Relaxed structures: Mn4Se3Te

Sheets with different numbers of (001) layers were taken from layered Mn4Se3Te, stacked as in the bulk. Indices refer to the conventional cell of the ordered crystal (Amm2). On the tetragonal axes of the simpler crystal in which Se and Te aren't told apart, (001) is of the type {001}. Each sheet stands free in vacuum, and its atoms and in-plane lattice relaxed.

A sheet of Mn4Se3Te (Amm2), 1 layer, spin-polarized, relaxed in PBE+D3(BJ) (VASP):
8
Lattice="3.5906 0 0 0 7.155 0 0 0 16.3437" pbc="T T F"
Se 0 1.795 6.491
Se 0 5.36 6.491
Mn 0 0 8.047
Mn 1.795 1.775 8.052
Mn 0 3.578 8.062
Mn 1.795 5.38 8.052
Se 1.795 0 9.611
Te 1.795 3.578 9.864

A sheet of Mn4Se3Te (Amm2), 2 layers, spin-polarized, relaxed in PBE+D3(BJ) (VASP):
16
Lattice="3.5865 0 0 0 7.1641 0 0 0 22.2196" pbc="T T F"
Se 0 1.788 6.483
Se 0 5.376 6.483
Mn 0 0 8.05
Mn 1.793 1.772 8.044
Mn 0 3.582 8.037
Mn 1.793 5.392 8.044
Se 1.793 0 9.613
Te 1.793 3.582 9.838
Se 0 1.775 12.379
Se 0 5.39 12.379
Mn 1.793 1.802 13.939
Mn 0 3.582 13.921
Mn 1.793 5.363 13.939
Mn 0 0 13.952
Se 1.793 3.582 15.49
Te 1.793 0 15.754
